Computed properties of TaRe3Se6Te2 (P-6m2)

This crystal was modelled from TaMo3Se6Te2 (P-6m2; itself made from MoSe2 by substitution) by replacing Mo by Re.

How was it computed?
Structure relaxed by rev-vdW-DF2 in the program VASP. Also run on that structure: the hybrid HSE06+D3(BJ) (VASP) and r2SCAN+D3(BJ) (GPAW).

Computing times, on virtual CPUs of a shared Intel Xeon server
Method | k-points | One run
rev-vdW-DF2 (VASP) | 11×11×1 | not given
r2SCAN+D3(BJ) (GPAW) | 11×11×1 | 11 min on 8 CPUs
HSE06+D3(BJ) (VASP) | 10×10×1 | not given
One run is the wall time to compute the 12-atom cell from scratch, at fixed geometry with those k-points, plus any analysis of its bands, orbitals and charges, which differs between methods. HSE06+D3(BJ) (VASP) takes its exact exchange from every second k-point along each axis.

A machine-learned potential finds that this structure, once disturbed, distorts and gains at least 52 meV per atom. HSE06+D3(BJ) tends to make a metal's bands too wide and its moments too large, so a GGA is often nearer to measurement. The density of states is a broadened average over interpolated bands, and can be 20% or more from the value at the Fermi level itself. The spins were started parallel, and another order may lie lower.

Where are the atoms?
data_TaRe3Se6Te2
_symmetry_space_group_name_H-M 'P-6m2'
_symmetry_Int_Tables_number 187
_cell_length_a 3.471
_cell_length_b 3.471
_cell_length_c 25.589
_cell_angle_alpha 90
_cell_angle_beta 90
_cell_angle_gamma 120
loop_
_atom_site_label
_atom_site_fract_x
_atom_site_fract_y
_atom_site_fract_z
Se1 0.6667 0.3333 0.3187
Se2 0.6667 0.3333 0.1972
Se3 0 0 0.4395
Re1 0 0 0.2583
Re2 0.6667 0.3333 0.5
Te1 0 0 0.0752
Ta1 0.6667 0.3333 0

What does the calculation predict?
Property | Method and value
Formation energy (eV/atom) | rev-vdW-DF2 gives −0.115
Spin moment per atom (μB) | rev-vdW-DF2 gives 0.01, HSE06+D3(BJ) gives 0.00, r2SCAN+D3(BJ) gives 0.14
Volume per atom (Å³) | rev-vdW-DF2 gives 22.25
Density of states within 0.4 eV of E_F (states/eV per atom) | rev-vdW-DF2 gives 0.83, HSE06+D3(BJ) gives 0.55, r2SCAN+D3(BJ) gives 0.56

It has no band gap in rev-vdW-DF2, and the states at the Fermi level are mainly Re d. It has none in HSE06+D3(BJ) either. OFR2 in the program VASP has no result, as it failed a test of convergence.